Relaxed structures: TiMnAl2

Films of TiMnAl2 with (110) faces were cut to different thicknesses. Each has the bulk's composition, and bare surfaces. Indices refer to the conventional cell of the ordered crystal (P4/mmm). The in-plane lattice was held at the bulk's, and all atoms relaxed.

The (110) surface of TiMnAl2 (P4/mmm), 3.9 Å film, spin-polarized, relaxed in r2SCAN:
8
Lattice="7.6526 0 0 0 3.9559 0 0 0 14.9622" pbc="T T F"
Mn 3.826 1.978 6.375
Al 2.038 0 6.522
Al 5.614 0 6.522
Ti 0 1.978 6.551
Ti 0 0 8.412
Al 2.038 1.978 8.44
Al 5.614 1.978 8.44
Mn 3.826 0 8.587

The (110) surface of TiMnAl2 (P4/mmm), 3.9 Å film, spin-polarized, relaxed in PBEsol:
8
Lattice="7.3919 0 0 0 3.9229 0 0 0 14.9622" pbc="T T F"
Al 2.033 0 6.48
Al 5.359 0 6.48
Ti 0 1.961 6.572
Mn 3.696 1.961 6.56
Ti 0 0 8.391
Mn 3.696 0 8.403
Al 2.033 1.961 8.482
Al 5.359 1.961 8.482

The (110) surface of TiMnAl2 (P4/mmm), 5.9 Å film, spin-polarized, relaxed in r2SCAN:
12
Lattice="7.6526 0 0 0 3.9559 0 0 0 16.9245" pbc="T T F"
Ti 0 1.978 6.438
Mn 3.826 1.978 6.437
Al 2.025 0 6.452
Al 5.628 0 6.452
Ti 0 0 8.462
Mn 3.826 0 8.462
Al 2.002 1.978 8.462
Al 5.651 1.978 8.462
Al 2.025 0 10.473
Al 5.628 0 10.473
Ti 0 1.978 10.487
Mn 3.826 1.978 10.488

The (110) surface of TiMnAl2 (P4/mmm), 5.9 Å film, spin-polarized, relaxed in PBEsol:
12
Lattice="7.3919 0 0 0 3.9229 0 0 0 16.9245" pbc="T T F"
Al 2.028 0 6.479
Al 5.364 0 6.479
Ti 0 1.961 6.514
Mn 3.696 1.961 6.632
Ti 0 0 8.462
Mn 3.696 0 8.462
Al 1.983 1.961 8.462
Al 5.408 1.961 8.462
Mn 3.696 1.961 10.292
Al 2.028 0 10.446
Al 5.364 0 10.446
Ti 0 1.961 10.411

The (110) surface of TiMnAl2 (P4/mmm), 7.8 Å film, spin-polarized, relaxed in r2SCAN:
16
Lattice="7.6526 0 0 0 3.9559 0 0 0 18.8867" pbc="T T F"
Al 2.03 0 6.438
Al 5.622 0 6.438
Mn 3.826 1.978 6.398
Ti 0 1.978 6.471
Ti 0 0 8.402
Al 2.038 1.978 8.423
Al 5.614 1.978 8.423
Mn 3.826 0 8.468
Mn 3.826 1.978 10.419
Al 2.038 0 10.464
Al 5.614 0 10.464
Ti 0 1.978 10.484
Ti 0 0 12.416
Al 2.03 1.978 12.449
Al 5.622 1.978 12.449
Mn 3.826 0 12.489

The (110) surface of TiMnAl2 (P4/mmm), 7.8 Å film, spin-polarized, relaxed in PBEsol (doubtful):
16
Lattice="7.3919 0 0 0 3.9229 0 0 0 18.8867" pbc="T T F"
Al 2.037 0 6.473
Al 5.355 0 6.473
Ti 0 1.961 6.525
Mn 3.696 1.961 6.624
Ti 0 0 8.442
Mn 3.696 0 8.499
Al 1.999 1.961 8.454
Al 5.393 1.961 8.454
Al 1.999 0 10.433
Al 5.393 0 10.433
Ti 0 1.961 10.445
Mn 3.696 1.961 10.388
Mn 3.696 0 12.262
Ti 0 0 12.362
Al 2.037 1.961 12.414
Al 5.355 1.961 12.414
